Relaxed structures: GaP

The crystal structure of GaP was changed from wurtzite to zinc blende, R-3m or WC type. The composition was held, and the atoms and the lattice relaxed within each structure's symmetry.

GaP (P-6m2), unstable to distortion according to a learned potential, relaxed in PBE (VASP):
{"group": "P-6m2", "cell": {"a": 3.654, "c": 3.106}, "sites": [["Ga", "1a", 0, 0, 0], ["P", "1d", "1/3", "2/3", 0.5]]}
